Relaxed structures: Mo2Co

In Mo2Co, every Co atom was replaced by Ni, Cu or Ir. Each began in the structure of Mo2Co, and the atoms and the lattice relaxed within its symmetry.

Mo2Ni (Fm-3m), unstable to distortion according to a learned potential, relaxed in PBE (VASP):
{"group": "Fm-3m", "cell": {"a": 5.753}, "sites": [["Mo", "8c", 0.25, 0.25, 0.25], ["Ni", "4a", 0, 0, 0]]}

Mo2Cu (Fm-3m), unstable to distortion according to a learned potential, relaxed in PBE (VASP):
{"group": "Fm-3m", "cell": {"a": 5.808}, "sites": [["Cu", "4a", 0, 0, 0], ["Mo", "8c", 0.25, 0.25, 0.25]]}

Mo2Ir (Fm-3m), unstable to distortion according to a learned potential, relaxed in PBE (VASP):
{"group": "Fm-3m", "cell": {"a": 6.026}, "sites": [["Ir", "4a", 0, 0, 0], ["Mo", "8c", 0.25, 0.25, 0.25]]}

Mo2Ir (Fm-3m), held on the lattice of Mo2Co, relaxed in PBE (VASP):
{"group": "Fm-3m", "cell": {"a": 5.735}, "sites": [["Ir", "4a", 0, 0, 0], ["Mo", "8c", 0.25, 0.25, 0.25]]}
